Crystal record: Ba2SrCa (Pmmm)

The starting structure is a calculated one from the Alexandria database (agm003191474).

The geometry is from PBEsol (our DFT code, 420 eV cutoff) under symmetry constraints. Values from the machine-learned potential PET-MAD-S 1.6 follow a separate relaxation.

Computing times, on virtual CPUs of a shared AMD EPYC server
Method | k-points | One run
PBEsol (our DFT code) | 8×6×6 | 28 s on 1 CPU
r2SCAN (our DFT code) | 8×6×6 | 67 s on 1 CPU
TM (VASP) | 8×6×6 | not given
PET-MAD-S 1.6 | n/a | under 1 s on 1 CPU
One run is the wall time to compute the 4-atom cell from scratch, at fixed geometry with those k-points, plus any analysis of its bands, orbitals and charges, which differs between methods.

The plasma energy is the unscreened one, from the bands' slopes on the Fermi surface, which was sampled on a fine grid of its own, and not on the k-mesh. It is not the plasmon's energy, which is shifted by transitions between bands. Among metals that have been measured, Drude fits to optical data mostly come within 10% of such values for simple and noble metals. They are up to about 40% lower for transition metals and their compounds, and lower still for strongly correlated ones. The mean over directions is a root mean square. The resistivity is only the part that phonons cause in a perfect, ordered crystal, by the Boltzmann equation with harmonic phonons and no thermal expansion. In tests, half of 74 compounds measured 1.1 to 2 times r2SCAN's value, or 1.2 to 2.1 times PBEsol's, in part from their defects. A quarter measured more, carbides often several times as much, and a few about a third less than was computed. The mean over directions is the inverse of the mean conductivity, and is near a polycrystal's value.

The crystal is orthorhombic (Pmmm). Its primitive cell in extended XYZ format, in Å:
4
Lattice="4.7435 0 0 0 6.5719 0 0 0 6.5593" pbc="T T T"
Ca 0 3.286 3.28
Sr 2.372 3.286 0
Ba 0 0 0
Ba 2.372 0 3.28

Method | Formation energy (eV/atom) | Volume per atom (Å³) | Resistivity from phonons at 300 K (mean over directions), in μΩ cm | Drude plasma energy (mean over directions), in eV
PBEsol | 0.016 | 51.12 | 42.3 | 2.61
PET-MAD-S 1.6 | 0.021 | 55.46 | n/a | n/a

It has no band gap in PBEsol. Local-orbital LDA in the program SIESTA disagrees on the volume per atom, giving 45.45 Å³. The hybrid HSE06 in our DFT code has no result, as it relaxes the parent to another structure. The hybrid HSE06 in the program VASP has no result, as it relaxes the crystal to another structure.

At 0 K, PBEsol finds no imaginary vibration in a supercell of 48 atoms.